Relaxed structures: HfTiSe2Te2

One point defect at a time was put into HfTiSe2Te2: Te vacancy; Se-on-Te antisite. The perfect cell has 54 atoms. Its lattice was held, and the atoms relaxed.

HfTiSe2Te2 (P-3m1), relaxed in r2SCAN+D3(BJ):
{"group": "P-3m1", "cell": {"a": 3.75, "c": 12.738}, "sites": [["Hf", "1b", 0, 0, 0.5], ["Se", "2d", "1/3", "2/3", 0.8873], ["Te", "2d", "1/3", "2/3", 0.355], ["Ti", "1a", 0, 0, 0]]}

HfTiSe2Te2 (P-3m1), relaxed in rVV10:
{"group": "P-3m1", "cell": {"a": 3.794, "c": 12.755}, "sites": [["Hf", "1b", 0, 0, 0.5], ["Se", "2d", "1/3", "2/3", 0.1147], ["Te", "2d", "1/3", "2/3", 0.6473], ["Ti", "1a", 0, 0, 0]]}

A neutral Te vacancy in HfTiSe2Te2 (P-3m1), 54-atom cell, relaxed in r2SCAN+D3(BJ):
{"group": "R3m", "cell": {"a": 11.249, "c": 38.213}, "sites": [["Hf", "9b", 0.0953, 0.5476, 0.385], ["Hf", "9b", 0.1093, 0.5547, 0.7241], ["Hf", "9b", 0.1099, 0.5549, 0.0557], ["Se", "3a", 0, 0, 0.2601], ["Se", "3a", 0, 0, 0.593], ["Se", "3a", 0, 0, 0.9265], ["Se", "9b", 0.2215, 0.1108, 0.8515], ["Se", "9b", 0.222, 0.4439, 0.1846], ["Se", "9b", 0.2222, 0.4444, 0.8516], ["Se", "18c", 0.0005, 0.3338, 0.26], ["Te", "3a", 0, 0, 0.105], ["Te", "3a", 0, 0, 0.437], ["Te", "9b", 0.214, 0.107, 0.0066], ["Te", "9b", 0.22, 0.11, 0.674], ["Te", "9b", 0.2219, 0.4437, 0.008], ["Te", "18c", 0.0022, 0.326, 0.7704], ["Ti", "9b", 0.1103, 0.5552, 0.5558], ["Ti", "9b", 0.111, 0.2221, 0.2225], ["Ti", "9b", 0.1111, 0.2221, 0.5554]]}

A neutral Te vacancy in HfTiSe2Te2 (P-3m1), 54-atom cell, relaxed in rVV10:
{"group": "R3m", "cell": {"a": 11.382, "c": 38.266}, "sites": [["Hf", "9b", 0.2153, 0.4306, 0.9479], ["Hf", "9b", 0.2214, 0.4427, 0.6093], ["Hf", "9b", 0.2215, 0.4429, 0.2775], ["Se", "3a", 0, 0, 0.0729], ["Se", "3a", 0, 0, 0.4064], ["Se", "3a", 0, 0, 0.7393], ["Se", "9b", 0.1105, 0.5553, 0.1495], ["Se", "9b", 0.1107, 0.2214, 0.1492], ["Se", "9b", 0.111, 0.5555, 0.4824], ["Se", "18c", 0, 0.3328, 0.406], ["Te", "3a", 0, 0, 0.5621], ["Te", "3a", 0, 0, 0.8941], ["Te", "9b", 0.1076, 0.2152, 0.994], ["Te", "9b", 0.1102, 0.2204, 0.3269], ["Te", "9b", 0.1107, 0.5553, 0.3261], ["Te", "18c", 0.0092, 0.3405, 0.8953], ["Ti", "9b", 0.2218, 0.4437, 0.7777], ["Ti", "9b", 0.2221, 0.111, 0.4448], ["Ti", "9b", 0.2222, 0.4444, 0.4442]]}

A neutral Se-on-Te antisite in HfTiSe2Te2 (P-3m1), 54-atom cell, relaxed in r2SCAN+D3(BJ):
{"group": "R3m", "cell": {"a": 11.249, "c": 38.213}, "sites": [["Hf", "9b", 0.1092, 0.2184, 0.7228], ["Hf", "9b", 0.1105, 0.5552, 0.0559], ["Hf", "9b", 0.111, 0.5555, 0.7227], ["Se", "3a", 0, 0, 0.2598], ["Se", "3a", 0, 0, 0.5929], ["Se", "3a", 0, 0, 0.7634], ["Se", "3a", 0, 0, 0.9265], ["Se", "9b", 0.2215, 0.1107, 0.851], ["Se", "9b", 0.2221, 0.4442, 0.1846], ["Se", "9b", 0.2222, 0.1111, 0.1847], ["Se", "18c", 0.0004, 0.3336, 0.593], ["Te", "3a", 0, 0, 0.1044], ["Te", "3a", 0, 0, 0.4375], ["Te", "9b", 0.2217, 0.4435, 0.3404], ["Te", "9b", 0.2219, 0.4437, 0.6745], ["Te", "9b", 0.2222, 0.1111, 0.3409], ["Te", "18c", 0.0004, 0.3321, 0.7709], ["Ti", "9b", 0.1105, 0.5553, 0.2222], ["Ti", "9b", 0.1108, 0.2215, 0.8887], ["Ti", "9b", 0.111, 0.5555, 0.8888]]}

A neutral Se-on-Te antisite in HfTiSe2Te2 (P-3m1), 54-atom cell, relaxed in rVV10:
{"group": "R3m", "cell": {"a": 11.382, "c": 38.266}, "sites": [["Hf", "9b", 0.2183, 0.1091, 0.2772], ["Hf", "9b", 0.2219, 0.4438, 0.2774], ["Hf", "9b", 0.2222, 0.4443, 0.6107], ["Se", "3a", 0, 0, 0.0728], ["Se", "3a", 0, 0, 0.2357], ["Se", "3a", 0, 0, 0.4064], ["Se", "3a", 0, 0, 0.7396], ["Se", "9b", 0.1107, 0.2214, 0.1497], ["Se", "9b", 0.1109, 0.5555, 0.1493], ["Se", "9b", 0.1111, 0.2222, 0.816], ["Se", "18c", 0, 0.3329, 0.073], ["Te", "3a", 0, 0, 0.5618], ["Te", "3a", 0, 0, 0.8949], ["Te", "9b", 0.1102, 0.5551, 0.9937], ["Te", "9b", 0.1103, 0.5552, 0.6596], ["Te", "9b", 0.1111, 0.2222, 0.6599], ["Te", "18c", 0.0015, 0.3345, 0.895], ["Ti", "9b", 0.2212, 0.1106, 0.1114], ["Ti", "9b", 0.2218, 0.4437, 0.1111], ["Ti", "9b", 0.222, 0.4441, 0.4445]]}
